Relaxed structures: CuC3NH4I

One point defect at a time was put into a sheet of CuC3NH4I: H vacancy (site 4 of 4); N-on-C antisite (next to 1 H); N vacancy. The perfect cell has 40 atoms. Its lattice was held, and the atoms relaxed.

A sheet of CuC3NH4I, relaxed in r2SCAN:
40
Lattice="2.457 8.9621 0 -8.5011 -0.3049 0 0 0 18.0793" pbc="T T F"
H -4.186 7.882 6.321
H 0.065 8.034 6.321
H -5.391 6.583 6.436
H -1.14 6.735 6.436
C -4.692 7.201 7.003
C -0.441 7.353 7.003
I -6.468 3.737 7.232
I -2.217 3.889 7.232
H -7.449 0.938 7.271
H -3.198 1.091 7.271
H -3.96 6.515 7.436
H 0.291 6.668 7.436
C -7.924 0.374 8.064
C -3.673 0.527 8.064
C -5.403 7.95 8.072
C -1.153 8.103 8.072
Cu -4.431 3.223 8.796
Cu -0.181 3.376 8.796
N -4.299 1.246 9.008
N -0.048 1.399 9.008
N -5.996 7.258 9.072
N -1.745 7.411 9.072
Cu -5.863 5.281 9.283
Cu -1.613 5.434 9.283
C -4.891 0.555 10.007
C -0.641 0.707 10.007
C -2.371 8.13 10.015
C 1.88 8.283 10.015
H -6.335 1.99 10.643
H -2.084 2.142 10.643
I -3.827 4.768 10.847
I 0.423 4.921 10.847
H -2.846 7.567 10.809
H 1.405 7.719 10.809
C -5.603 1.304 11.076
C -1.352 1.456 11.076
H -4.904 1.922 11.643
H -0.653 2.074 11.643
H -6.109 0.623 11.758
H -1.858 0.776 11.758

A sheet of CuC3NH4I, relaxed in PBEsol:
40
Lattice="2.4381 8.8742 0 -8.4083 -0.3094 0 0 0 18.0793" pbc="T T F"
H -4.194 7.759 6.261
H 0.01 7.914 6.261
H -5.353 6.406 6.49
H -1.149 6.56 6.49
C -4.649 7.085 7.001
C -0.444 7.24 7.001
H -7.353 0.928 7.248
H -3.149 1.082 7.248
I -6.415 3.696 7.258
I -2.211 3.85 7.258
H -3.866 6.433 7.43
H 0.338 6.587 7.43
C -7.834 0.361 8.054
C -3.63 0.516 8.054
C -5.34 7.846 8.068
C -1.136 8 8.068
Cu -4.367 3.196 8.775
Cu -0.163 3.35 8.775
N -4.245 1.245 8.999
N -0.041 1.4 8.999
N -5.929 7.165 9.08
N -1.725 7.32 9.08
Cu -5.808 5.214 9.304
Cu -1.603 5.369 9.304
C -4.834 0.564 10.011
C -0.63 0.719 10.011
C -2.34 8.049 10.025
C 1.864 8.203 10.025
H -6.309 1.977 10.649
H -2.105 2.132 10.649
I -3.759 4.714 10.821
I 0.445 4.869 10.821
H -2.821 7.483 10.831
H 1.383 7.637 10.831
C -5.526 1.325 11.078
C -1.322 1.48 11.078
H -4.822 2.005 11.589
H -0.618 2.159 11.589
H -5.98 0.651 11.818
H -1.776 0.806 11.818

A sheet of CuC3NH4I, relaxed in r2SCAN+rVV10:
40
Lattice="2.3814 8.9157 0 -8.3012 -0.2864 0 0 0 18.0793" pbc="T T F"
H -4.062 7.855 6.32
H 0.089 7.998 6.32
H -5.279 6.565 6.428
H -1.128 6.708 6.428
C -4.575 7.174 6.998
C -0.424 7.318 6.998
I -6.322 3.74 7.211
I -2.171 3.883 7.211
H -7.244 0.959 7.273
H -3.094 1.102 7.273
H -3.849 6.479 7.43
H 0.301 6.622 7.43
C -7.722 0.394 8.065
C -3.572 0.537 8.065
C -5.281 7.923 8.07
C -1.13 8.066 8.07
Cu -4.316 3.225 8.8
Cu -0.166 3.369 8.8
N -4.195 1.255 9.011
N -0.044 1.398 9.011
N -5.875 7.231 9.068
N -1.725 7.374 9.068
Cu -5.754 5.261 9.279
Cu -1.603 5.404 9.279
C -4.789 0.563 10.009
C -0.639 0.706 10.009
C -2.348 8.093 10.014
C 1.802 8.236 10.014
H -6.221 2.007 10.65
H -2.07 2.151 10.65
H -2.826 7.527 10.806
H 1.324 7.671 10.806
I -3.749 4.746 10.868
I 0.402 4.889 10.868
C -5.496 1.312 11.081
C -1.345 1.455 11.081
H -4.792 1.922 11.652
H -0.641 2.065 11.652
H -6.009 0.631 11.76
H -1.858 0.774 11.76

A neutral H vacancy (site 4 of 4) in a sheet of CuC3NH4I, 40-atom cell, spin-polarized, relaxed in r2SCAN:
39
Lattice="2.457 8.9621 0 -8.5011 -0.3049 0 0 0 18.0793" pbc="T T F"
H -4.104 7.911 6.332
H -5.335 6.634 6.41
H 0.114 8.048 6.368
H -1.075 6.733 6.483
C -4.635 7.233 6.998
C -0.395 7.372 7.052
I -6.447 3.786 7.203
I -2.19 3.913 7.217
H -7.388 0.97 7.264
H -3.131 1.104 7.308
H -3.924 6.529 7.436
H 0.34 6.7 7.505
C -7.876 0.407 8.051
C -3.646 0.553 8.087
C -5.354 7.983 8.06
C -1.133 8.125 8.095
Cu -4.42 3.246 8.751
Cu -0.143 3.408 8.78
N -4.287 1.288 8.997
N -0.013 1.432 8.984
N -5.958 7.293 9.053
N -1.768 7.428 9.081
Cu -5.839 5.315 9.268
Cu -1.612 5.441 9.287
C -4.939 0.592 9.993
C -0.619 0.742 9.975
C -2.418 8.139 9.991
C 1.903 8.318 9.986
H -2.076 2.173 10.589
I -3.819 4.763 10.837
I 0.449 4.953 10.827
H -2.932 7.581 10.765
H 1.416 7.755 10.774
C -5.661 1.263 10.975
C -1.346 1.491 11.033
H -5.738 2.34 10.975
H -0.656 2.113 11.606
H -6.165 0.7 11.747
H -1.861 0.813 11.711

A neutral H vacancy (site 4 of 4) in a sheet of CuC3NH4I, 40-atom cell, spin-polarized, relaxed in PBEsol:
39
Lattice="2.4381 8.8742 0 -8.4083 -0.3094 0 0 0 18.0793" pbc="T T F"
H -4.066 7.791 6.308
H 0.063 7.923 6.303
H -5.29 6.485 6.446
H -1.09 6.563 6.516
C -4.581 7.118 7.008
C -0.405 7.254 7.039
H -3.131 1.089 7.244
I -6.396 3.75 7.227
I -2.18 3.879 7.24
H -7.282 0.96 7.25
H -3.845 6.422 7.452
H 0.375 6.609 7.488
C -7.781 0.396 8.047
C -3.627 0.539 8.052
C -5.288 7.881 8.064
C -1.124 8.023 8.077
Cu -4.365 3.217 8.722
Cu -0.123 3.387 8.759
N -4.237 1.287 8.976
N -0.009 1.435 8.976
N -5.899 7.203 9.065
N -1.739 7.34 9.093
Cu -5.793 5.251 9.288
Cu -1.599 5.381 9.306
C -4.861 0.608 10.009
C -0.621 0.758 9.976
C -2.366 8.059 10.011
C 1.873 8.243 9.994
H -2.108 2.176 10.575
I -3.757 4.708 10.796
I 0.47 4.897 10.805
H -2.88 7.501 10.804
H 1.375 7.679 10.791
C -5.541 1.284 11.007
C -1.338 1.52 11.024
H -5.626 2.373 10.993
H -0.643 2.193 11.557
H -1.821 0.849 11.748
H -6.015 0.722 11.815

A neutral H vacancy (site 4 of 4) in a sheet of CuC3NH4I, 40-atom cell, spin-polarized, relaxed in r2SCAN+rVV10:
39
Lattice="2.3814 8.9157 0 -8.3012 -0.2864 0 0 0 18.0793" pbc="T T F"
H -3.963 7.884 6.344
H -5.212 6.622 6.395
H 0.185 8.009 6.406
H -1.041 6.724 6.466
C -4.511 7.205 6.997
C -0.359 7.333 7.065
I -6.3 3.791 7.185
I -2.144 3.914 7.192
H -7.194 0.989 7.259
H -3.011 1.113 7.32
H -3.815 6.486 7.437
H 0.345 6.633 7.525
C -7.68 0.425 8.047
C -3.536 0.562 8.094
C -5.231 7.955 8.059
C -1.104 8.088 8.102
Cu -4.3 3.251 8.752
Cu -0.129 3.4 8.782
N -4.185 1.298 8.999
N -0.017 1.43 8.981
N -5.832 7.265 9.054
N -1.749 7.393 9.082
Cu -5.722 5.294 9.268
Cu -1.606 5.412 9.287
C -4.848 0.604 9.988
C -0.621 0.74 9.974
C -2.407 8.104 9.987
C 1.829 8.27 9.987
H -2.068 2.181 10.584
I 0.427 4.919 10.849
H -2.93 7.547 10.756
H 1.344 7.706 10.776
I -3.738 4.733 10.865
C -5.58 1.277 10.961
C -1.349 1.489 11.03
H -5.658 2.354 10.956
H -0.657 2.101 11.614
H -6.093 0.713 11.729
H -1.877 0.81 11.699

A neutral N vacancy in a sheet of CuC3NH4I, 40-atom cell, spin-polarized, relaxed in r2SCAN:
39
Lattice="2.457 8.9621 0 -8.5011 -0.3049 0 0 0 18.0793" pbc="T T F"
H -1.2 6.771 6.543
H -5.361 6.855 6.469
H 0.037 8.047 6.481
H -3.853 7.753 6.611
C -0.509 7.372 7.137
H -7.088 1.241 7.167
C -4.652 7.282 7.185
I -2.239 3.919 7.346
I -6.42 4.027 7.252
H -3.196 1.1 7.41
H 0.201 6.677 7.59
H -4.236 6.439 7.737
C -7.651 0.717 7.925
C -5.31 8.264 8.078
C -3.722 0.552 8.182
C -1.239 8.127 8.185
Cu -4.386 3.257 8.818
N 0.183 1.679 8.874
Cu -0.091 3.623 8.894
N -4.363 1.285 9.102
N -1.89 7.453 9.158
C -6.117 8.083 9.197
Cu -1.84 5.467 9.368
H -6.432 7.15 9.642
C -0.412 0.707 9.667
Cu -6.383 4.439 9.755
C -5.005 0.61 10.08
C -2.526 8.184 10.08
H -1.991 1.838 10.54
H -6.464 2.024 10.715
C -1.253 1.08 10.822
I -4.127 4.87 10.931
H -3.051 7.636 10.852
H -1.764 0.21 11.232
C -5.717 1.354 11.15
I 0.027 5.005 11.154
H -0.649 1.533 11.615
H -5.022 1.973 11.72
H -6.22 0.667 11.827

A neutral N vacancy in a sheet of CuC3NH4I, 40-atom cell, spin-polarized, relaxed in PBEsol:
39
Lattice="2.4381 8.8742 0 -8.4083 -0.3094 0 0 0 18.0793" pbc="T T F"
H -3.932 7.777 6.282
H -5.33 6.681 6.433
H -1.205 6.644 6.625
H 0.056 7.925 6.559
H -7.062 1.31 7.04
C -4.575 7.251 7.005
C -0.507 7.255 7.224
I -2.221 3.869 7.405
I -6.318 4.026 7.358
H -3.087 1.082 7.503
H -3.966 6.488 7.523
H 0.203 6.552 7.692
C -7.571 0.742 7.821
C -5.204 8.205 7.947
C -3.663 0.538 8.259
C -1.242 8.022 8.254
N 0.197 1.671 8.827
Cu -4.303 3.245 8.888
Cu -0.076 3.59 8.917
C -5.951 7.979 9.112
N -4.313 1.286 9.163
N -1.94 7.363 9.207
Cu -1.925 5.389 9.43
C -0.33 0.672 9.629
H -6.218 7.015 9.553
Cu -6.321 4.39 9.844
C -5.009 0.626 10.117
C -2.592 8.108 10.107
H -1.956 1.692 10.578
H -6.488 2.046 10.704
C -1.129 1 10.828
H -3.167 7.566 10.866
I -4.083 4.814 11.003
C -5.73 1.384 11.165
I -0.029 4.94 11.161
H -1.547 0.092 11.286
H -0.522 1.528 11.587
H -5.039 2.03 11.731
H -6.243 0.703 11.859
